Relaxed structures: Sc2ZnGa

In Sc2ZnGa, a fraction x of the Zn atoms was replaced by Mg. Every composition used one cell of 16 atoms with 4 of these sites, and the atoms and the lattice relaxed.

Sc2ZnGa (Fm-3m), relaxed in r2SCAN (VASP):
{"group": "Fm-3m", "cell": {"a": 6.665}, "sites": [["Ga", "4b", 0, 0, 0.5], ["Sc", "8c", 0.25, 0.25, 0.25], ["Zn", "4a", 0, 0, 0]]}

Sc8MgZn3Ga4 (Pm-3m), relaxed in PBEsol (VASP):
{"group": "Pm-3m", "cell": {"a": 6.653}, "sites": [["Ga", "1b", 0.5, 0.5, 0.5], ["Ga", "3d", 0, 0, 0.5], ["Mg", "1a", 0, 0, 0], ["Sc", "8g", 0.2547, 0.2547, 0.2547], ["Zn", "3c", 0, 0.5, 0.5]]}

Sc4MgZnGa2 (P4/mmm), relaxed in PBEsol (VASP):
{"group": "P4/mmm", "cell": {"a": 4.716, "c": 6.773}, "sites": [["Ga", "1b", 0, 0, 0.5], ["Ga", "1c", 0.5, 0.5, 0], ["Mg", "1a", 0, 0, 0], ["Sc", "4i", 0, 0.5, 0.2611], ["Zn", "1d", 0.5, 0.5, 0.5]]}

Sc8Mg3ZnGa4 (Pm-3m), relaxed in PBEsol (VASP):
{"group": "Pm-3m", "cell": {"a": 6.753}, "sites": [["Ga", "1a", 0, 0, 0], ["Ga", "3c", 0, 0.5, 0.5], ["Mg", "3d", 0, 0, 0.5], ["Sc", "8g", 0.2562, 0.2562, 0.2562], ["Zn", "1b", 0.5, 0.5, 0.5]]}

Sc2MgGa (Fm-3m), relaxed in r2SCAN (VASP):
{"group": "Fm-3m", "cell": {"a": 6.864}, "sites": [["Ga", "4b", 0, 0, 0.5], ["Mg", "4a", 0, 0, 0], ["Sc", "8c", 0.25, 0.25, 0.25]]}

Sc2MgGa (Fm-3m), relaxed in PBEsol (VASP):
{"group": "Fm-3m", "cell": {"a": 6.801}, "sites": [["Ga", "4b", 0, 0, 0.5], ["Mg", "4a", 0, 0, 0], ["Sc", "8c", 0.25, 0.25, 0.25]]}
